Computed properties of SrIrCoB2 (I-4m2)

The starting structure is a calculated one from the Alexandria database (agm005021014).

How was it computed?
Structure relaxed by r2SCAN in our DFT code. Also run on that structure: the hybrid HSE06 (our DFT code). Relaxed separately: PBEsol (our DFT code) and the machine-learned potential PET-OMat-S.

Computing times, on virtual CPUs of a shared AMD EPYC server
Method | k-points | One run
r2SCAN (our DFT code) | 10×10×10 | 53 s on 1 CPU
r2SCAN (VASP) | 10×10×10 | not given
PBEsol (our DFT code) | 10×10×10 | 36 s on 1 CPU
r2SCAN+rVV10 (our DFT code) | 10×10×10 | 30 s on 1 CPU
HSE06 (our DFT code) | 10×10×10 | 47 s on 8 CPUs
HSE12s (our DFT code) | 10×10×10 | 56 s on 8 CPUs
PET-OMat-S | n/a | under 1 s on 1 CPU
One run is the wall time to compute the 5-atom cell from scratch, at fixed geometry with those k-points, plus any analysis of its bands, orbitals and charges, which differs between methods.

The properties listed below are for a state with no moment on Co. HSE06 tends to make a metal's bands too wide and its moments too large, so a GGA is often nearer to measurement. The density of states is a broadened average over interpolated bands, and can be 20% or more from the value at the Fermi level itself.

What does the calculation predict?
Property | r2SCAN | HSE06 | PBEsol | PET-OMat-S
Formation energy (eV/atom) | −0.474 | n/a | −0.446 | −0.432
Volume per atom (Å³) | 15.09 | n/a | 14.70 | 15.31
Bulk modulus (GPa) | n/a | n/a | 105 | 100
Density of states at E_F (states/eV per atom) | 0.20 | 0.06 | 0.23 | n/a
Shear modulus (GPa) | n/a | n/a | 70 | 63
Debye temperature from elasticity (K) | n/a | n/a | 396 | 376
Highest phonon at Γ (cm⁻¹) | n/a | n/a | 679 | 662

It has no band gap in r2SCAN. It has none in HSE06 or HSE12s either.

What is known of its stability?
At 0 K, PBEsol finds no imaginary vibration at the zone centre.

Where are the atoms?
The crystal is tetragonal, I-4m2 (No. 119), with a = 3.764 Å, c = 10.649 Å. Its sites are B 4e (0, 0, 0.3249); Co 2c (0, 1/2, 1/4); Sr 2a (0, 0, 0); Ir 2d (1/2, 0, 1/4).